Relaxed structures: Zr3GeO8

Biaxial strain was applied to Zr3GeO8 in the (001) plane. Positive strain is tensile. The atoms and the rest of the lattice relaxed, so that the only stress is the imposed one.

Zr3GeO8 (I-42m), +0.8% biaxial strain in the (001) plane, relaxed in PBEsol (VASP):
{"group": "I-42m", "cell": {"a": 5.043, "c": 10.374}, "sites": [["Ge", "2a", 0, 0, 0], ["O", "8i", 0.1966, 0.1966, 0.3412], ["O", "8i", 0.2139, 0.2139, 0.0903], ["Zr", "2b", 0, 0, 0.5], ["Zr", "4d", 0, 0.5, 0.25]]}

Zr3GeO8 (I-42m), +1.6% biaxial strain in the (001) plane, relaxed in PBEsol (VASP):
{"group": "I-42m", "cell": {"a": 5.083, "c": 10.321}, "sites": [["Ge", "2a", 0, 0, 0], ["O", "8i", 0.1959, 0.1959, 0.341], ["O", "8i", 0.2134, 0.2134, 0.0904], ["Zr", "2b", 0, 0, 0.5], ["Zr", "4d", 0, 0.5, 0.25]]}

Zr3GeO8 (I-42m), +2.4% biaxial strain in the (001) plane, relaxed in PBEsol (VASP):
{"group": "I-42m", "cell": {"a": 5.123, "c": 10.271}, "sites": [["Ge", "2a", 0, 0, 0], ["O", "8i", 0.1951, 0.1951, 0.3408], ["O", "8i", 0.2129, 0.2129, 0.0904], ["Zr", "2b", 0, 0, 0.5], ["Zr", "4d", 0, 0.5, 0.25]]}

Zr3GeO8 (I-42m), +2.4% biaxial strain in the (001) plane, other dimensions held, relaxed in PBEsol (VASP):
{"group": "I-42m", "cell": {"a": 5.123, "c": 10.429}, "sites": [["Ge", "2a", 0, 0, 0], ["O", "8i", 0.1946, 0.1946, 0.3396], ["O", "8i", 0.2134, 0.2134, 0.089], ["Zr", "2b", 0, 0, 0.5], ["Zr", "4d", 0, 0.5, 0.25]]}
